Sr2Mo2CP2 (C2/m)

This crystal was modelled from Sr2Fe2CP2 (C2/m) by replacing Fe by Mn, then replacing Mn by Mo.

Method
We optimised the atoms and lattice with plane-wave r2SCAN in VASP, keeping the symmetry. For comparison we relaxed it with PBEsol (Quantum ESPRESSO) and the machine-learned potential MACE-MPA-0.

Computing times, on virtual CPUs of a shared Intel Xeon server
Method | k-points | One run
r2SCAN (VASP) | 11×11×6 | not given
r2SCAN (GPAW) | 11×11×6 | 18 min on 8 CPUs
PBEsol (Quantum ESPRESSO) | 11×11×6 | not given
MS-B86bl (VASP) | 11×11×6 | not given
MACE-MPA-0 | n/a | under 1 s on 1 CPU
PBEsol+DMFT (w2dynamics) | 10×10×10 | not given
One run is the wall time to compute the 7-atom cell from scratch, at fixed geometry with those k-points, plus any analysis of its bands, orbitals and charges, which differs between methods. DMFT's k-points and times are for primitive cells, which can have fewer atoms, and one run covers its bands and all the iterations of its loop.

The formation energy's elemental references include diamond-cubic C and orthorhombic P. The density of states is a broadened average over interpolated bands, and can be 20% or more from the value at the Fermi level itself.

Structure
data_Sr2Mo2CP2
_symmetry_space_group_name_H-M 'C2/m'
_symmetry_Int_Tables_number 12
_cell_length_a 11.567
_cell_length_b 3.911
_cell_length_c 7.313
_cell_angle_alpha 90
_cell_angle_beta 121.5
_cell_angle_gamma 90
loop_
_atom_site_label
_atom_site_fract_x
_atom_site_fract_y
_atom_site_fract_z
C1 0 0 0
P1 0.1824 0 0.7319
Mo1 0.1887 0 0.0684
Sr1 0.5638 0 0.3196

Properties
Property | Method and value
Formation energy (eV/atom) | r2SCAN gives −0.699, PBEsol gives −0.596, MACE-MPA-0 gives −0.630
Volume per atom (Å³) | r2SCAN gives 20.15, PBEsol gives 19.42, MACE-MPA-0 gives 19.96
Bulk modulus (GPa) | MACE-MPA-0 gives 79
Density of states at E_F (states/eV per atom) | r2SCAN gives 0.64, PBEsol gives 0.65

It has no band gap in r2SCAN, and the states at the Fermi level are mainly Mo d. Dynamical mean-field theory (PBEsol+DMFT in w2dynamics; U = 3.2 eV and J = 0.53 eV on Mo d; a static U of 2 eV on P p) describes the paramagnet at 600 K. Such results depend on U and J, and some true Mott insulators stay metals. The paramagnet is a Fermi liquid. It has a mass enhancement of 1.2 and no large unscreened d moment.

Stability
At 0 K, MACE-MPA-0 finds no imaginary vibration in a supercell of 56 atoms.